Relaxed structures: ScPt9Sn2

One point defect at a time was put into ScPt9Sn2: Sc-on-Sn antisite; Pt vacancy (site 3 of 4); Pt vacancy (site 4 of 4). The perfect cell has 24 atoms. Its lattice was held, and the atoms relaxed.

ScPt9Sn2 (P4/mmm), relaxed in r2SCAN:
{"group": "P4/mmm", "cell": {"a": 4.006, "c": 12.048}, "sites": [["Pt", "1c", 0.5, 0.5, 0], ["Pt", "2e", 0, 0.5, 0.5], ["Pt", "2h", 0.5, 0.5, 0.3329], ["Pt", "4i", 0, 0.5, 0.1631], ["Sc", "1a", 0, 0, 0], ["Sn", "2g", 0, 0, 0.3305]]}

ScPt9Sn2 (P4/mmm), relaxed in PBEsol:
{"group": "P4/mmm", "cell": {"a": 3.984, "c": 11.986}, "sites": [["Pt", "1c", 0.5, 0.5, 0], ["Pt", "2e", 0, 0.5, 0.5], ["Pt", "2h", 0.5, 0.5, 0.3326], ["Pt", "4i", 0, 0.5, 0.1626], ["Sc", "1a", 0, 0, 0], ["Sn", "2g", 0, 0, 0.3302]]}

A neutral Sc-on-Sn antisite in ScPt9Sn2 (P4/mmm), 24-atom cell, relaxed in r2SCAN:
{"group": "I4mm", "cell": {"a": 5.666, "c": 24.095}, "sites": [["Pt", "4b", 0, 0.5, 0.0003], ["Pt", "4b", 0, 0.5, 0.1664], ["Pt", "4b", 0, 0.5, 0.3334], ["Pt", "8c", 0.2481, 0.2481, 0.0826], ["Pt", "8c", 0.2484, 0.2484, 0.2489], ["Pt", "8c", 0.2497, 0.2497, 0.4185], ["Sc", "2a", 0, 0, 0.0008], ["Sc", "2a", 0, 0, 0.1655], ["Sc", "2a", 0, 0, 0.5003], ["Sn", "2a", 0, 0, 0.3335], ["Sn", "2a", 0, 0, 0.6651], ["Sn", "2a", 0, 0, 0.8346]]}

A neutral Sc-on-Sn antisite in ScPt9Sn2 (P4/mmm), 24-atom cell, relaxed in PBEsol:
{"group": "I4mm", "cell": {"a": 5.635, "c": 23.972}, "sites": [["Pt", "4b", 0, 0.5, 0.0003], ["Pt", "4b", 0, 0.5, 0.1662], ["Pt", "4b", 0, 0.5, 0.3335], ["Pt", "8c", 0.2478, 0.2478, 0.0824], ["Pt", "8c", 0.2481, 0.2481, 0.2488], ["Pt", "8c", 0.2499, 0.2499, 0.4188], ["Sc", "2a", 0, 0, 0.0009], ["Sc", "2a", 0, 0, 0.1653], ["Sc", "2a", 0, 0, 0.5003], ["Sn", "2a", 0, 0, 0.3339], ["Sn", "2a", 0, 0, 0.665], ["Sn", "2a", 0, 0, 0.8343]]}

A neutral Pt vacancy (site 3 of 4) in ScPt9Sn2 (P4/mmm), 24-atom cell, relaxed in r2SCAN:
{"group": "I4mm", "cell": {"a": 5.666, "c": 24.095}, "sites": [["Pt", "2a", 0, 0, 0.0019], ["Pt", "2a", 0, 0, 0.3313], ["Pt", "2a", 0, 0, 0.4996], ["Pt", "2a", 0, 0, 0.6664], ["Pt", "2a", 0, 0, 0.8351], ["Pt", "8c", 0.2489, 0.2489, 0.2478], ["Pt", "8c", 0.2495, 0.2495, 0.0834], ["Pt", "8c", 0.2496, 0.2496, 0.4186], ["Sc", "4b", 0, 0.5, 0.0008], ["Sn", "4b", 0, 0.5, 0.1657], ["Sn", "4b", 0, 0.5, 0.3336]]}

A neutral Pt vacancy (site 3 of 4) in ScPt9Sn2 (P4/mmm), 24-atom cell, relaxed in PBEsol:
{"group": "I4mm", "cell": {"a": 5.635, "c": 23.972}, "sites": [["Pt", "2a", 0, 0, 0.0018], ["Pt", "2a", 0, 0, 0.3317], ["Pt", "2a", 0, 0, 0.4996], ["Pt", "2a", 0, 0, 0.6663], ["Pt", "2a", 0, 0, 0.8351], ["Pt", "8c", 0.249, 0.249, 0.2481], ["Pt", "8c", 0.2496, 0.2496, 0.4188], ["Pt", "8c", 0.2497, 0.2497, 0.0829], ["Sc", "4b", 0, 0.5, 0.0008], ["Sn", "4b", 0, 0.5, 0.1655], ["Sn", "4b", 0, 0.5, 0.3337]]}

A neutral Pt vacancy (site 4 of 4) in ScPt9Sn2 (P4/mmm), 24-atom cell, relaxed in r2SCAN:
23
Lattice="-4.0062 4.0062 0 -4.0062 -4.0062 0 4.0062 0 12.0476" pbc="T T T"
Sc -4.006 -3.952 0.049
Sc -4.006 -0.054 0.049
Pt -5.99 2.003 0.037
Pt -2.023 2.003 0.037
Pt -6.009 0 1.973
Pt -2.003 0 1.973
Pt -4.006 2.003 1.971
Sn -4.006 -0.093 3.905
Sn 0 0.093 3.905
Pt -1.996 -2.003 3.991
Pt -2.01 2.003 3.991
Pt -4.006 -2.003 6.021
Pt 0 -2.003 6.024
Pt -6.009 0 5.981
Pt -2.003 0 5.981
Pt -1.994 -2.003 8.037
Pt -2.013 2.003 8.037
Sn -4.006 0.009 8.059
Sn 0 -0.009 8.059
Pt 0 -2.003 10.136
Pt -2.003 0 10.122
Pt 2.003 0 10.122
Pt 0 2.003 10.057

A neutral Pt vacancy (site 4 of 4) in ScPt9Sn2 (P4/mmm), 24-atom cell, relaxed in PBEsol:
23
Lattice="-3.9843 3.9843 0 -3.9843 -3.9843 0 3.9843 0 11.9858" pbc="T T T"
Sc -3.984 -3.927 0.05
Sc -3.984 -0.057 0.05
Pt -5.954 1.992 0.033
Pt -2.014 1.992 0.033
Pt -3.984 1.992 1.946
Pt -5.976 0 1.959
Pt -1.992 0 1.959
Sn -3.984 -0.111 3.873
Sn 0 0.111 3.873
Pt -1.952 -1.992 3.975
Pt -2.032 1.992 3.975
Pt -3.984 -1.992 5.976
Pt 0 -1.992 6.011
Pt -5.976 0 5.954
Pt -1.992 0 5.954
Pt -1.996 -1.992 8
Sn -3.984 0.011 8.021
Sn 0 -0.011 8.021
Pt -1.988 1.992 8
Pt 0 1.992 10.019
Pt 0 -1.992 10.081
Pt -1.992 0 10.073
Pt 1.992 0 10.073
